Relaxed structures: FeBr2

In a sheet of FeBr2, every Br atom was replaced by Cl or I. Each began in the structure of FeBr2, and the atoms and the in-plane lattice relaxed within its symmetry.

A sheet of FeBr2, spin-polarized, relaxed in r2SCAN (VASP):
3
Lattice="3.7257 0 0 -1.8629 3.2266 0 0 0 16.0147" pbc="T T F"
Br 1.863 1.076 6.523
Fe 0 0 8.007
Br 0 2.151 9.492

A sheet of FeBr2, spin-polarized, relaxed in MS2 (GPAW):
3
Lattice="3.7247 0 0 -1.8624 3.2257 0 0 0 16.0147" pbc="T T F"
Br 1.862 1.075 6.525
Fe 0 0 8.007
Br 0 2.15 9.49

A sheet of FeCl2, spin-polarized, relaxed in r2SCAN (VASP):
3
Lattice="3.5189 0 0 -1.7595 3.0475 0 0 0 15.8471" pbc="T T F"
Cl 1.759 1.016 6.539
Fe 0 0 7.924
Cl 0 2.032 9.308

A sheet of FeCl2, spin-polarized, relaxed in MS2 (GPAW):
3
Lattice="3.5297 0 0 -1.7648 3.0568 0 0 0 15.8471" pbc="T T F"
Cl 1.765 1.019 6.539
Fe 0 0 7.924
Cl 0 2.038 9.308

A sheet of FeI2, spin-polarized, relaxed in r2SCAN (VASP):
3
Lattice="4.0305 0 0 -2.0153 3.4906 0 0 0 16.2999" pbc="T T F"
I 2.015 1.164 6.543
Fe 0 0 8.15
I 0 2.327 9.757

A sheet of FeI2, spin-polarized, relaxed in MS2 (GPAW):
3
Lattice="4.0064 0 0 -2.0032 3.4696 0 0 0 16.2999" pbc="T T F"
I 2.003 1.157 6.551
Fe 0 0 8.15
I 0 2.313 9.749

A sheet of FeCl2, held on the lattice of FeBr2, spin-polarized, relaxed in r2SCAN (VASP):
3
Lattice="3.7257 0 0 -1.8628 3.2265 0 0 0 16.0147" pbc="T T F"
Cl 1.863 1.076 6.709
Fe 0 0 8.007
Cl 0 2.151 9.305

A sheet of FeCl2, held on the lattice of FeBr2, spin-polarized, relaxed in PBEsol (VASP):
3
Lattice="3.623 0 0 -1.8115 3.1376 0 0 0 16.0147" pbc="T T F"
Cl 1.812 1.046 6.694
Fe 0 0 8.007
Cl 0 2.092 9.32

A sheet of FeCl2, held on the lattice of FeBr2, spin-polarized, relaxed in MS2 (GPAW):
3
Lattice="3.7249 0 0 -1.8625 3.2259 0 0 0 16.0147" pbc="T T F"
Cl 1.862 1.075 6.708
Fe 0 0 8.007
Cl 0 2.151 9.306
